Crystal record: KTlPb2Cl6 (R3)

The starting structure is a calculated one from the Alexandria database (agm004963316).

Structure relaxed by r2SCAN in our DFT code. Also run on that structure: the hybrid HSE06 (our DFT code). Relaxed separately: PBEsol (our DFT code).

Computing times, on virtual CPUs of a shared AMD EPYC server
Method | k-points | One run
r2SCAN (our DFT code) | 4×4×4 | 47 s on 1 CPU
PBEsol (our DFT code) | 4×4×4 | 28 s on 1 CPU
mBJ (VASP) | 4×4×4 | not given
mBEEF (VASP) | 4×4×4 | not given
DD-RSH-CAM (VASP) | 2×2×2 | not given
HSE06 (our DFT code) | 2×2×2 | 32 s on 1 CPU
One run is the wall time to compute the 10-atom cell from scratch, at fixed geometry with those k-points, plus any analysis of its bands, orbitals and charges, which differs between methods. One run of DD-RSH-CAM (VASP) leaves out the run for its permittivity.

Spin-orbit coupling is left out of the properties listed below, though the crystal holds Pb and Tl.

The crystal is trigonal (R3). Its primitive cell in JSON:
{"lattice_angstrom": [[-3.8946, 6.3725, 2.2485], [3.8946, 6.3725, 2.2485], [0.0, 6.3725, -4.497]], "species": ["Cl", "Cl", "Cl", "Cl", "Cl", "Cl", "K", "Tl", "Pb", "Pb"], "fractional": [[0.0773, 0.4184, 0.6447], [0.4184, 0.6447, 0.0773], [0.6447, 0.0773, 0.4184], [0.9326, 0.5712, 0.1307], [0.5712, 0.1307, 0.9326], [0.1307, 0.9326, 0.5712], [0.0016, 0.0016, 0.0016], [0.5047, 0.5047, 0.5047], [0.784, 0.784, 0.784], [0.2855, 0.2855, 0.2855]]}

Band gap (eV): r2SCAN gives 3.52, HSE06 gives 3.92, PBEsol gives 2.91
Formation energy (eV/atom): r2SCAN gives −1.515, PBEsol gives −1.314
Volume per atom (Å³): r2SCAN gives 33.48, PBEsol gives 32.63
Mean static permittivity: r2SCAN gives 17.7, PBEsol gives 16.6

In r2SCAN the gap is nearly direct; the valence edge is mainly Cl p and Pb s; the conduction edge is mainly Pb p. Local-orbital LDA in the program SIESTA disagrees on the volume per atom, giving 29.90 Å³. The hybrid DD-RSH-CAM in the program VASP disagrees on the band gap, giving 4.95 eV.

At 0 K, r2SCAN finds no imaginary vibration at the zone centre.